Relaxed structures: MgIrGe

In MgIrGe, one Ge atom in 9 (next to 3 Ir and 6 Mg) was replaced by Al, Ga or In. All runs used one cell of 27 atoms, in which the atoms and the lattice relaxed.

MgIrGe (P-62m), relaxed in PBEsol (VASP):
{"group": "P-62m", "cell": {"a": 6.568, "c": 3.804}, "sites": [["Ge", "1a", 0, 0, 0], ["Ge", "2d", "1/3", "2/3", 0.5], ["Ir", "3g", 0, 0.254, 0.5], ["Mg", "3f", 0, 0.5886, 0]]}

Al substituting for Ge (next to 3 Ir and 6 Mg) in MgIrGe (P-62m), 1 in 9, relaxed in r2SCAN (VASP):
{"group": "R3", "cell": {"a": 11.442, "c": 11.36}, "sites": [["Al", "3a", 0, 0, 0.5], ["Ge", "3a", 0, 0, 0.1693], ["Ge", "3a", 0, 0, 0.8307], ["Ge", "9b", 0.0005, 0.6661, 0.1667], ["Ge", "9b", 0.0022, 0.3355, 0.6667], ["Ir", "9b", 0.1694, 0.4186, 0.4985], ["Ir", "9b", 0.1709, 0.4185, 0.167], ["Ir", "9b", 0.1712, 0.4178, 0.8346], ["Mg", "9b", 0.0583, 0.8636, 0.9998], ["Mg", "9b", 0.0614, 0.8626, 0.6664], ["Mg", "9b", 0.0625, 0.8631, 0.3337]]}

Al substituting for Ge (next to 3 Ir and 6 Mg) in MgIrGe (P-62m), 1 in 9, relaxed in PBEsol (VASP):
{"group": "R3", "cell": {"a": 11.415, "c": 11.346}, "sites": [["Al", "3a", 0, 0, 0.1665], ["Ge", "3a", 0, 0, 0.4978], ["Ge", "3a", 0, 0, 0.8357], ["Ge", "9b", 0.0005, 0.666, 0.8333], ["Ge", "9b", 0.0021, 0.3353, 0.3334], ["Ir", "9b", 0.169, 0.4184, 0.1652], ["Ir", "9b", 0.1702, 0.418, 0.8336], ["Ir", "9b", 0.1709, 0.4176, 0.5013], ["Mg", "9b", 0.0582, 0.8633, 0.6666], ["Mg", "9b", 0.0609, 0.8624, 0.3332], ["Mg", "9b", 0.062, 0.8628, 0.0002]]}

Ga substituting for Ge (next to 3 Ir and 6 Mg) in MgIrGe (P-62m), 1 in 9, relaxed in r2SCAN (VASP):
{"group": "R3", "cell": {"a": 11.454, "c": 11.319}, "sites": [["Ga", "3a", 0, 0, 0.499], ["Ge", "3a", 0, 0, 0.1694], ["Ge", "3a", 0, 0, 0.8314], ["Ge", "9b", 0.0001, 0.6671, 0.8333], ["Ge", "9b", 0.0026, 0.335, 0.6667], ["Ir", "9b", 0.1694, 0.4156, 0.1666], ["Ir", "9b", 0.1697, 0.4186, 0.4984], ["Ir", "9b", 0.171, 0.418, 0.8352], ["Mg", "9b", 0.0591, 0.864, 0.0004], ["Mg", "9b", 0.0605, 0.8637, 0.6644], ["Mg", "9b", 0.0626, 0.8642, 0.3351]]}

Ga substituting for Ge (next to 3 Ir and 6 Mg) in MgIrGe (P-62m), 1 in 9, relaxed in PBEsol (VASP):
{"group": "R3", "cell": {"a": 11.425, "c": 11.307}, "sites": [["Ga", "3a", 0, 0, 0.1659], ["Ge", "3a", 0, 0, 0.4983], ["Ge", "3a", 0, 0, 0.8358], ["Ge", "9b", 0.0001, 0.6671, 0.5], ["Ge", "9b", 0.0026, 0.3349, 0.3334], ["Ir", "9b", 0.1689, 0.4154, 0.8332], ["Ir", "9b", 0.1693, 0.4184, 0.165], ["Ir", "9b", 0.1706, 0.4178, 0.5019], ["Mg", "9b", 0.0588, 0.8637, 0.6671], ["Mg", "9b", 0.06, 0.8636, 0.3311], ["Mg", "9b", 0.0622, 0.8642, 0.0017]]}

In substituting for Ge (next to 3 Ir and 6 Mg) in MgIrGe (P-62m), 1 in 9, relaxed in r2SCAN (VASP):
{"group": "R3", "cell": {"a": 11.554, "c": 11.308}, "sites": [["Ge", "3a", 0, 0, 0.1714], ["Ge", "3a", 0, 0, 0.8296], ["Ge", "9b", 0.0009, 0.3295, 0.9998], ["Ge", "9b", 0.0018, 0.6683, 0.5001], ["In", "3a", 0, 0, 0.499], ["Ir", "9b", 0.1644, 0.4051, 0.1674], ["Ir", "9b", 0.1684, 0.4193, 0.4975], ["Ir", "9b", 0.1728, 0.4173, 0.8348], ["Mg", "9b", 0.0575, 0.8638, 0.0008], ["Mg", "9b", 0.0647, 0.861, 0.6696], ["Mg", "9b", 0.065, 0.8604, 0.3299]]}

In substituting for Ge (next to 3 Ir and 6 Mg) in MgIrGe (P-62m), 1 in 9, relaxed in PBEsol (VASP):
{"group": "R3", "cell": {"a": 11.52, "c": 11.297}, "sites": [["Ge", "3a", 0, 0, 0.171], ["Ge", "3a", 0, 0, 0.83], ["Ge", "9b", 0.0008, 0.3295, 0.9999], ["Ge", "9b", 0.0019, 0.6682, 0.5001], ["In", "3a", 0, 0, 0.4989], ["Ir", "9b", 0.1641, 0.4051, 0.1675], ["Ir", "9b", 0.1681, 0.4191, 0.4974], ["Ir", "9b", 0.1724, 0.4172, 0.8349], ["Mg", "9b", 0.0572, 0.8636, 0.0008], ["Mg", "9b", 0.064, 0.8612, 0.6691], ["Mg", "9b", 0.0644, 0.8605, 0.3303]]}
